Computed properties of Co2Pt3Pd2 (C2/m)

The starting structure is a calculated one from the Alexandria database (agm005552099).

We optimised the atoms and lattice with plane-wave PBEsol in GPAW, keeping the symmetry. We then ran TM (VASP) on the result. For comparison we relaxed it with r2SCAN (VASP).

Computing times, on virtual CPUs of a shared AMD EPYC server
Method | k-points | One run
PBEsol (GPAW) | 11×11×7 | 12 min on 8 CPUs
TM (VASP) | 11×11×7 | not given
r2SCAN (VASP) | 11×11×7 | not given
One run is the wall time to compute the 7-atom cell from scratch, at fixed geometry with those k-points, plus any analysis of its bands, orbitals and charges, which differs between methods.

TM is Tao and Mo's meta-GGA, which comes from an expansion of the density matrix. The density of states is a broadened average over interpolated bands, and can be 20% or more from the value at the Fermi level itself. The spins were started parallel.

data_Co2Pt3Pd2
_symmetry_space_group_name_H-M 'C2/m'
_symmetry_Int_Tables_number 12
_cell_length_a 8.493
_cell_length_b 3.798
_cell_length_c 6.057
_cell_angle_alpha 90
_cell_angle_beta 98.34
_cell_angle_gamma 90
loop_
_atom_site_label
_atom_site_fract_x
_atom_site_fract_y
_atom_site_fract_z
Co1 0.7186 0 0.1346
Pd1 0.1445 0 0.43
Pt1 0 0 0
Pt2 0.4252 0 0.2725

Method | Spin moment per atom (μB) | Volume per atom (Å³) | Density of states within 0.4 eV of E_F (states/eV per atom)
PBEsol | 0.79 | 13.81 | 1.15
TM | 0.79 | n/a | 1.02
r2SCAN | 0.82 | 14.19 | 0.90

It has no band gap in PBEsol, and the states at the Fermi level are mainly Co d, Pt d and Pd d.